Relaxed structures: SnGeS3

Biaxial strain was applied to a sheet of SnGeS3 in its plane. Positive strain is tensile. Only the atoms relaxed in the strained cells.

A sheet of SnGeS3, relaxed in r2SCAN (VASP):
20
Lattice="6.8282 0 0 0 10.8257 0 0 0 20.1887" pbc="T T F"
S 2.424 2.536 6.495
S 5.838 2.876 6.495
Ge 4.16 2.425 7.894
Ge 0.746 2.988 7.894
S 4.343 0.318 8.584
S 0.929 5.095 8.584
Sn 5.168 6.04 9.132
Sn 1.754 10.198 9.132
S 0.782 1.755 9.715
S 4.196 3.658 9.715
S 2.632 7.167 10.474
S 6.046 9.071 10.474
Sn 5.074 0.627 11.057
Sn 1.66 4.786 11.057
S 5.899 5.731 11.604
S 2.485 10.508 11.604
Ge 6.082 7.838 12.295
Ge 2.668 8.401 12.295
S 0.99 7.949 13.694
S 4.404 8.289 13.694

A sheet of SnGeS3, relaxed in PBEsol (VASP):
20
Lattice="6.7816 0 0 0 10.165 0 0 0 20.1887" pbc="T T F"
S 2.314 2.279 6.429
S 5.705 2.803 6.429
Ge 4.063 2.192 7.816
Ge 0.672 2.89 7.816
S 4.37 0.11 8.537
S 0.979 4.973 8.537
Sn 5.131 5.863 9.238
Sn 1.74 9.384 9.238
S 0.704 1.716 9.685
S 4.094 3.367 9.685
S 2.687 6.798 10.504
S 6.078 8.449 10.504
Sn 5.041 0.781 10.95
Sn 1.65 4.302 10.95
S 5.802 5.192 11.652
S 2.412 10.055 11.652
Ge 6.11 7.275 12.373
Ge 2.719 7.973 12.373
S 1.077 7.362 13.759
S 4.467 7.886 13.759

A sheet of SnGeS3, +1% biaxial strain in its plane, relaxed in r2SCAN (VASP):
20
Lattice="6.8963 0 0 0 10.9348 0 0 0 20.1887" pbc="T T F"
S 2.446 2.574 6.53
S 5.895 2.893 6.53
Ge 4.196 2.463 7.923
Ge 0.748 3.005 7.923
S 4.367 0.348 8.595
S 0.919 5.119 8.595
Sn 5.224 6.064 9.122
Sn 1.776 10.338 9.122
S 0.786 1.764 9.738
S 4.234 3.704 9.738
S 2.662 7.231 10.45
S 6.11 9.171 10.45
Sn 5.121 0.596 11.066
Sn 1.673 4.871 11.066
S 5.978 5.816 11.593
S 2.53 10.586 11.593
Ge 6.148 7.93 12.265
Ge 2.7 8.472 12.265
S 1.002 8.041 13.658
S 4.45 8.361 13.658

A sheet of SnGeS3, +1% biaxial strain in its plane, relaxed in PBEsol (VASP):
20
Lattice="6.8491 0 0 0 10.2711 0 0 0 20.1887" pbc="T T F"
S 2.344 2.325 6.459
S 5.769 2.811 6.459
Ge 4.103 2.235 7.841
Ge 0.678 2.901 7.841
S 4.388 0.142 8.539
S 0.964 4.994 8.539
Sn 5.18 5.888 9.236
Sn 1.756 9.519 9.236
S 0.711 1.723 9.709
S 4.136 3.412 9.709
S 2.713 6.859 10.48
S 6.138 8.548 10.48
Sn 5.094 0.752 10.952
Sn 1.669 4.383 10.952
S 5.885 5.277 11.65
S 2.461 10.129 11.65
Ge 6.171 7.37 12.348
Ge 2.746 8.036 12.348
S 1.08 7.461 13.73
S 4.505 7.946 13.73

A sheet of SnGeS3, +2% biaxial strain in its plane, relaxed in r2SCAN (VASP):
20
Lattice="6.9646 0 0 0 11.0431 0 0 0 20.1887" pbc="T T F"
S 2.473 2.611 6.566
S 5.956 2.91 6.566
Ge 4.238 2.498 7.952
Ge 0.755 3.023 7.952
S 4.392 0.376 8.606
S 0.91 5.145 8.606
Sn 5.28 6.085 9.113
Sn 1.797 10.479 9.113
S 0.792 1.776 9.762
S 4.275 3.746 9.762
S 2.69 7.297 10.426
S 6.172 9.267 10.426
Sn 5.167 0.564 11.075
Sn 1.685 4.958 11.075
S 6.055 5.898 11.582
S 2.573 10.667 11.582
Ge 6.209 8.02 12.237
Ge 2.727 8.545 12.237
S 1.009 8.133 13.623
S 4.491 8.432 13.623

A sheet of SnGeS3, +2% biaxial strain in its plane, relaxed in PBEsol (VASP):
20
Lattice="6.9169 0 0 0 10.3728 0 0 0 20.1887" pbc="T T F"
S 2.372 2.365 6.49
S 5.831 2.821 6.49
Ge 4.143 2.274 7.866
Ge 0.685 2.913 7.866
S 4.407 0.171 8.544
S 0.948 5.015 8.544
Sn 5.229 5.904 9.231
Sn 1.771 9.655 9.231
S 0.718 1.73 9.732
S 4.176 3.456 9.732
S 2.741 6.917 10.456
S 6.199 8.643 10.456
Sn 5.146 0.718 10.958
Sn 1.688 4.469 10.958
S 5.969 5.358 11.645
S 2.51 10.202 11.645
Ge 6.232 7.46 12.322
Ge 2.774 8.099 12.322
S 1.086 7.551 13.699
S 4.545 8.008 13.699

A sheet of SnGeS3, +3% biaxial strain in its plane, relaxed in r2SCAN (VASP):
20
Lattice="7.0329 0 0 0 11.1514 0 0 0 20.1887" pbc="T T F"
S 2.497 2.645 6.6
S 6.013 2.931 6.6
Ge 4.277 2.534 7.979
Ge 0.76 3.041 7.979
S 4.419 0.405 8.619
S 0.902 5.171 8.619
Sn 5.34 6.108 9.102
Sn 1.823 10.619 9.102
S 0.799 1.786 9.784
S 4.315 3.789 9.784
S 2.717 7.362 10.404
S 6.234 9.365 10.404
Sn 5.21 0.533 11.087
Sn 1.693 5.043 11.087
S 6.131 5.981 11.57
S 2.614 10.746 11.57
Ge 6.273 8.11 12.209
Ge 2.756 8.617 12.209
S 1.019 8.22 13.588
S 4.536 8.507 13.588

A sheet of SnGeS3, +3% biaxial strain in its plane, relaxed in PBEsol (VASP):
20
Lattice="6.9847 0 0 0 10.4745 0 0 0 20.1887" pbc="T T F"
S 2.404 2.409 6.514
S 5.896 2.828 6.514
Ge 4.186 2.316 7.886
Ge 0.694 2.921 7.886
S 4.423 0.205 8.549
S 0.93 5.032 8.549
Sn 5.282 5.926 9.224
Sn 1.789 9.785 9.224
S 0.725 1.731 9.747
S 4.218 3.506 9.747
S 2.767 6.968 10.442
S 6.259 8.744 10.442
Sn 5.195 0.689 10.964
Sn 1.703 4.548 10.964
S 6.055 5.442 11.64
S 2.562 10.269 11.64
Ge 6.291 7.553 12.302
Ge 2.798 8.158 12.302
S 1.088 7.646 13.675
S 4.581 8.065 13.675
